Relaxed structures: Mg2Pt6B

In Mg2Pt6B, every Pt atom was replaced by Cu or Ag. Each began in the structure of Mg2Pt6B, and the atoms and the lattice relaxed within its symmetry.

Mg2Pt6B (Fm-3m), relaxed in LDA (VASP):
{"group": "Fm-3m", "cell": {"a": 8.003}, "sites": [["B", "4a", 0, 0, 0], ["Mg", "8c", 0.25, 0.25, 0.25], ["Pt", "24e", 0, 0, 0.2579]]}

Mg2Pt6B (Fm-3m), relaxed in BEEF-vdW (VASP):
{"group": "Fm-3m", "cell": {"a": 8.187}, "sites": [["B", "4a", 0, 0, 0], ["Mg", "8c", 0.25, 0.25, 0.25], ["Pt", "24e", 0, 0, 0.257]]}

Mg2Pt6B (Fm-3m), relaxed in rSCAN (VASP):
{"group": "Fm-3m", "cell": {"a": 8.085}, "sites": [["B", "4a", 0, 0, 0], ["Mg", "8c", 0.25, 0.25, 0.25], ["Pt", "24e", 0, 0, 0.2575]]}

Mg2Cu6B (Fm-3m), relaxed in PBEsol (our DFT code):
{"group": "Fm-3m", "cell": {"a": 7.631}, "sites": [["B", "4a", 0, 0, 0], ["Cu", "24e", 0, 0, 0.2623], ["Mg", "8c", 0.25, 0.25, 0.25]]}

Mg2Cu6B (Fm-3m), relaxed in LDA (VASP):
{"group": "Fm-3m", "cell": {"a": 7.549}, "sites": [["B", "4a", 0, 0, 0], ["Cu", "24e", 0, 0, 0.2629], ["Mg", "8c", 0.25, 0.25, 0.25]]}

Mg2Cu6B (Fm-3m), relaxed in BEEF-vdW (VASP):
{"group": "Fm-3m", "cell": {"a": 7.81}, "sites": [["B", "4a", 0, 0, 0], ["Cu", "24e", 0, 0, 0.2615], ["Mg", "8c", 0.25, 0.25, 0.25]]}

Mg2Cu6B (Fm-3m), relaxed in rSCAN (VASP):
{"group": "Fm-3m", "cell": {"a": 7.658}, "sites": [["B", "4a", 0, 0, 0], ["Cu", "24e", 0, 0, 0.2622], ["Mg", "8c", 0.25, 0.25, 0.25]]}

Mg2Cu6B (Fm-3m), relaxed in HSE06 (our DFT code):
{"group": "Fm-3m", "cell": {"a": 7.742}, "sites": [["B", "4a", 0, 0, 0], ["Cu", "24e", 0, 0, 0.2609], ["Mg", "8c", 0.25, 0.25, 0.25]]}

Mg2Ag6B (Fm-3m), relaxed in PBEsol (our DFT code):
{"group": "Fm-3m", "cell": {"a": 8.379}, "sites": [["Ag", "24e", 0, 0, 0.2587], ["B", "4a", 0, 0, 0], ["Mg", "8c", 0.25, 0.25, 0.25]]}

Mg2Ag6B (Fm-3m), relaxed in LDA (VASP):
{"group": "Fm-3m", "cell": {"a": 8.281}, "sites": [["Ag", "24e", 0, 0, 0.2591], ["B", "4a", 0, 0, 0], ["Mg", "8c", 0.25, 0.25, 0.25]]}

Mg2Ag6B (Fm-3m), relaxed in BEEF-vdW (VASP):
{"group": "Fm-3m", "cell": {"a": 8.614}, "sites": [["Ag", "24e", 0, 0, 0.2582], ["B", "4a", 0, 0, 0], ["Mg", "8c", 0.25, 0.25, 0.25]]}

Mg2Ag6B (Fm-3m), relaxed in rSCAN (VASP):
{"group": "Fm-3m", "cell": {"a": 8.446}, "sites": [["Ag", "24e", 0, 0, 0.259], ["B", "4a", 0, 0, 0], ["Mg", "8c", 0.25, 0.25, 0.25]]}

Mg2Ag6B (Fm-3m), relaxed in HSE06 (our DFT code):
{"group": "Fm-3m", "cell": {"a": 8.5}, "sites": [["Ag", "24e", 0, 0, 0.2581], ["B", "4a", 0, 0, 0], ["Mg", "8c", 0.25, 0.25, 0.25]]}

Mg2Ag6B (Fm-3m), held on the lattice of Mg2Pt6B, relaxed in r2SCAN (our DFT code):
{"group": "Fm-3m", "cell": {"a": 8.08}, "sites": [["Ag", "24e", 0, 0, 0.2597], ["B", "4a", 0, 0, 0], ["Mg", "8c", 0.25, 0.25, 0.25]]}

Mg2Ag6B (Fm-3m), held on the lattice of Mg2Pt6B, relaxed in PBEsol (our DFT code):
{"group": "Fm-3m", "cell": {"a": 8.046}, "sites": [["Ag", "24e", 0, 0, 0.2595], ["B", "4a", 0, 0, 0], ["Mg", "8c", 0.25, 0.25, 0.25]]}

Mg2Ag6B (Fm-3m), held on the lattice of Mg2Pt6B, relaxed in LDA (VASP):
{"group": "Fm-3m", "cell": {"a": 8.003}, "sites": [["Ag", "24e", 0, 0, 0.2597], ["B", "4a", 0, 0, 0], ["Mg", "8c", 0.25, 0.25, 0.25]]}

Mg2Ag6B (Fm-3m), held on the lattice of Mg2Pt6B, relaxed in BEEF-vdW (VASP):
{"group": "Fm-3m", "cell": {"a": 8.188}, "sites": [["Ag", "24e", 0, 0, 0.2594], ["B", "4a", 0, 0, 0], ["Mg", "8c", 0.25, 0.25, 0.25]]}

Mg2Ag6B (Fm-3m), held on the lattice of Mg2Pt6B, relaxed in rSCAN (VASP):
{"group": "Fm-3m", "cell": {"a": 8.084}, "sites": [["Ag", "24e", 0, 0, 0.2597], ["B", "4a", 0, 0, 0], ["Mg", "8c", 0.25, 0.25, 0.25]]}

Mg2Ag6B (Fm-3m), held on the lattice of Mg2Pt6B, relaxed in HSE06 (our DFT code):
{"group": "Fm-3m", "cell": {"a": 8.065}, "sites": [["Ag", "24e", 0, 0, 0.2593], ["B", "4a", 0, 0, 0], ["Mg", "8c", 0.25, 0.25, 0.25]]}
